Relaxed structures: Ti3Sn

In Ti3Sn, one Sn atom in 8 was replaced by Na or Hf. All runs used one cell of 32 atoms, in which the atoms and the lattice relaxed.

Na substituting for Sn in Ti3Sn (Pm-3m), 1 in 8, relaxed in r2SCAN:
{"group": "Pm-3m", "cell": {"a": 8.318}, "sites": [["Na", "1a", 0, 0, 0], ["Sn", "1b", 0.5, 0.5, 0.5], ["Sn", "3c", 0, 0.5, 0.5], ["Sn", "3d", 0, 0, 0.5], ["Ti", "12i", 0, 0.2549, 0.2549], ["Ti", "12j", 0.2508, 0.2508, 0.5]]}

Na substituting for Sn in Ti3Sn (Pm-3m), 1 in 8, relaxed in PBEsol:
{"group": "Pm-3m", "cell": {"a": 8.233}, "sites": [["Na", "1a", 0, 0, 0], ["Sn", "1b", 0.5, 0.5, 0.5], ["Sn", "3c", 0, 0.5, 0.5], ["Sn", "3d", 0, 0, 0.5], ["Ti", "12i", 0, 0.2552, 0.2552], ["Ti", "12j", 0.2511, 0.2511, 0.5]]}

Na substituting for Sn in Ti3Sn (Pm-3m), 1 in 8, relaxed in r2SCAN+SOC:
{"group": "Pm-3m", "cell": {"a": 8.317}, "sites": [["Na", "1a", 0, 0, 0], ["Sn", "1b", 0.5, 0.5, 0.5], ["Sn", "3c", 0, 0.5, 0.5], ["Sn", "3d", 0, 0, 0.5], ["Ti", "12i", 0, 0.2549, 0.2549], ["Ti", "12j", 0.2508, 0.2508, 0.5]]}

Na substituting for Sn in Ti3Sn (Pm-3m), 1 in 8, relaxed in HSE06:
{"group": "Pm-3m", "cell": {"a": 8.301}, "sites": [["Na", "1a", 0, 0, 0], ["Sn", "1b", 0.5, 0.5, 0.5], ["Sn", "3c", 0, 0.5, 0.5], ["Sn", "3d", 0, 0, 0.5], ["Ti", "12i", 0, 0.2549, 0.2549], ["Ti", "12j", 0.2503, 0.2503, 0.5]]}

Hf substituting for Sn in Ti3Sn (Pm-3m), 1 in 8, relaxed in r2SCAN:
{"group": "Pm-3m", "cell": {"a": 8.316}, "sites": [["Hf", "1a", 0, 0, 0], ["Sn", "1b", 0.5, 0.5, 0.5], ["Sn", "3c", 0, 0.5, 0.5], ["Sn", "3d", 0, 0, 0.5], ["Ti", "12i", 0, 0.2475, 0.2475], ["Ti", "12j", 0.2497, 0.2497, 0.5]]}

Hf substituting for Sn in Ti3Sn (Pm-3m), 1 in 8, relaxed in PBEsol:
{"group": "Pm-3m", "cell": {"a": 8.232}, "sites": [["Hf", "1a", 0, 0, 0], ["Sn", "1b", 0.5, 0.5, 0.5], ["Sn", "3c", 0, 0.5, 0.5], ["Sn", "3d", 0, 0, 0.5], ["Ti", "12i", 0, 0.2478, 0.2478], ["Ti", "12j", 0.2499, 0.2499, 0.5]]}

Hf substituting for Sn in Ti3Sn (Pm-3m), 1 in 8, relaxed in r2SCAN+SOC:
{"group": "Pm-3m", "cell": {"a": 8.316}, "sites": [["Hf", "1a", 0, 0, 0], ["Sn", "1b", 0.5, 0.5, 0.5], ["Sn", "3c", 0, 0.5, 0.5], ["Sn", "3d", 0, 0, 0.5], ["Ti", "12i", 0, 0.2474, 0.2474], ["Ti", "12j", 0.2496, 0.2496, 0.5]]}

Hf substituting for Sn in Ti3Sn (Pm-3m), 1 in 8, relaxed in HSE06:
{"group": "Pm-3m", "cell": {"a": 8.302}, "sites": [["Hf", "1a", 0, 0, 0], ["Sn", "1b", 0.5, 0.5, 0.5], ["Sn", "3c", 0, 0.5, 0.5], ["Sn", "3d", 0, 0, 0.5], ["Ti", "12i", 0, 0.2473, 0.2473], ["Ti", "12j", 0.2494, 0.2494, 0.5]]}
